Relaxed structures: Ta3TiO8

In Ta3TiO8, every Ti atom was replaced by V, Mo, Hf or W. Each began in the structure of Ta3TiO8, and the atoms and the lattice relaxed within its symmetry.

Ta3TiO8 (I-42m), spin-polarized, unstable to distortion according to a learned potential, relaxed in PBEsol:
{"group": "I-42m", "cell": {"a": 4.945, "c": 10.104}, "sites": [["O", "8i", 0.2194, 0.2194, 0.8499], ["O", "8i", 0.2275, 0.2275, 0.6049], ["Ta", "2b", 0, 0, 0.5], ["Ta", "4d", 0, 0.5, 0.25], ["Ti", "2a", 0, 0, 0]]}

Ta3TiO8 (I-42m), spin-polarized, unstable to distortion according to a learned potential, relaxed in HISS:
{"group": "I-42m", "cell": {"a": 4.971, "c": 10.036}, "sites": [["O", "8i", 0.2164, 0.2164, 0.8521], ["O", "8i", 0.2219, 0.2219, 0.606], ["Ta", "2b", 0, 0, 0.5], ["Ta", "4d", 0, 0.5, 0.25], ["Ti", "2a", 0, 0, 0]]}

Ta3TiO8 (I-42m), spin-polarized, unstable to distortion according to a learned potential, relaxed in HSE06:
{"group": "I-42m", "cell": {"a": 4.982, "c": 10.098}, "sites": [["O", "8i", 0.2141, 0.2141, 0.8504], ["O", "8i", 0.2221, 0.2221, 0.6049], ["Ta", "2b", 0, 0, 0.5], ["Ta", "4d", 0, 0.5, 0.25], ["Ti", "2a", 0, 0, 0]]}

Ta3VO8 (I-42m), spin-polarized, unstable to distortion according to a learned potential, relaxed in PBEsol:
{"group": "I-42m", "cell": {"a": 4.92, "c": 10.094}, "sites": [["O", "8i", 0.2384, 0.2384, 0.8479], ["O", "8i", 0.2398, 0.2398, 0.6012], ["Ta", "2b", 0, 0, 0.5], ["Ta", "4d", 0, 0.5, 0.25], ["V", "2a", 0, 0, 0]]}

Ta3VO8 (I-42m), spin-polarized, unstable to distortion according to a learned potential, relaxed in HISS:
{"group": "I-42m", "cell": {"a": 4.948, "c": 9.93}, "sites": [["O", "8i", 0.2253, 0.2253, 0.8557], ["O", "8i", 0.228, 0.228, 0.6064], ["Ta", "2b", 0, 0, 0.5], ["Ta", "4d", 0, 0.5, 0.25], ["V", "2a", 0, 0, 0]]}

Ta3VO8 (I-42m), spin-polarized, unstable to distortion according to a learned potential, relaxed in HSE06:
{"group": "I-42m", "cell": {"a": 4.951, "c": 10.06}, "sites": [["O", "8i", 0.226, 0.226, 0.8511], ["O", "8i", 0.2303, 0.2303, 0.6024], ["Ta", "2b", 0, 0, 0.5], ["Ta", "4d", 0, 0.5, 0.25], ["V", "2a", 0, 0, 0]]}

Ta3MoO8 (I4/mmm), spin-polarized, relaxed in PBEsol:
{"group": "I4/mmm", "cell": {"a": 4.939, "c": 9.893}, "sites": [["Mo", "2a", 0, 0, 0], ["O", "16m", 0.2488, 0.2488, 0.3746], ["Ta", "2b", 0, 0, 0.5], ["Ta", "4d", 0, 0.5, 0.25]]}

Ta3MoO8 (I4/mmm), spin-polarized, relaxed in HISS:
{"group": "I4/mmm", "cell": {"a": 4.935, "c": 9.935}, "sites": [["Mo", "2a", 0, 0, 0], ["O", "16m", 0.2482, 0.2482, 0.1227], ["Ta", "2b", 0, 0, 0.5], ["Ta", "4d", 0, 0.5, 0.25]]}

Ta3MoO8 (I4/mmm), spin-polarized, relaxed in HSE06:
{"group": "I4/mmm", "cell": {"a": 4.996, "c": 9.757}, "sites": [["Mo", "2a", 0, 0, 0], ["O", "16m", 0.2483, 0.2483, 0.125], ["Ta", "2b", 0, 0, 0.5], ["Ta", "4d", 0, 0.5, 0.25]]}

Ta3HfO8 (I4/mmm), relaxed in r2SCAN:
{"group": "I4/mmm", "cell": {"a": 4.999, "c": 9.95}, "sites": [["Hf", "2a", 0, 0, 0], ["O", "16m", 0.248, 0.248, 0.3726], ["Ta", "2b", 0, 0, 0.5], ["Ta", "4d", 0, 0.5, 0.25]]}

Ta3HfO8 (I4/mmm), relaxed in HSE06 (doubtful: the cell's symmetry or starting geometry may have kept it from a lower structure):
{"group": "I4/mmm", "cell": {"a": 5.0, "c": 9.897}, "sites": [["Hf", "2a", 0, 0, 0], ["O", "16m", 0.2487, 0.2487, 0.3704], ["Ta", "2b", 0, 0, 0.5], ["Ta", "4d", 0, 0.5, 0.25]]}

Ta3WO8 (I4/mmm), relaxed in r2SCAN:
{"group": "I4/mmm", "cell": {"a": 4.962, "c": 9.882}, "sites": [["O", "16m", 0.2452, 0.2452, 0.3735], ["Ta", "2b", 0, 0, 0.5], ["Ta", "4d", 0, 0.5, 0.25], ["W", "2a", 0, 0, 0]]}

Ta3WO8 (I4/mmm), relaxed in PBEsol:
{"group": "I4/mmm", "cell": {"a": 4.944, "c": 9.839}, "sites": [["O", "16m", 0.2481, 0.2481, 0.3753], ["Ta", "2b", 0, 0, 0.5], ["Ta", "4d", 0, 0.5, 0.25], ["W", "2a", 0, 0, 0]]}

Ta3WO8 (I4/mmm), relaxed in HSE06:
{"group": "I4/mmm", "cell": {"a": 4.968, "c": 9.791}, "sites": [["O", "16m", 0.2413, 0.2413, 0.3727], ["Ta", "2b", 0, 0, 0.5], ["Ta", "4d", 0, 0.5, 0.25], ["W", "2a", 0, 0, 0]]}

Ta3HfO8 (I-42m), held on the lattice of Ta3TiO8, relaxed in r2SCAN:
{"group": "I-42m", "cell": {"a": 4.975, "c": 10.279}, "sites": [["Hf", "2a", 0, 0, 0], ["O", "8i", 0.2466, 0.2466, 0.3742], ["O", "8i", 0.2471, 0.2471, 0.6256], ["Ta", "2b", 0, 0, 0.5], ["Ta", "4d", 0, 0.5, 0.25]]}

Ta3HfO8 (I-42m), held on the lattice of Ta3TiO8, relaxed in PBEsol:
{"group": "I-42m", "cell": {"a": 4.945, "c": 10.102}, "sites": [["Hf", "2a", 0, 0, 0], ["O", "8i", 0.2463, 0.2463, 0.3733], ["O", "8i", 0.2466, 0.2466, 0.6266], ["Ta", "2b", 0, 0, 0.5], ["Ta", "4d", 0, 0.5, 0.25]]}
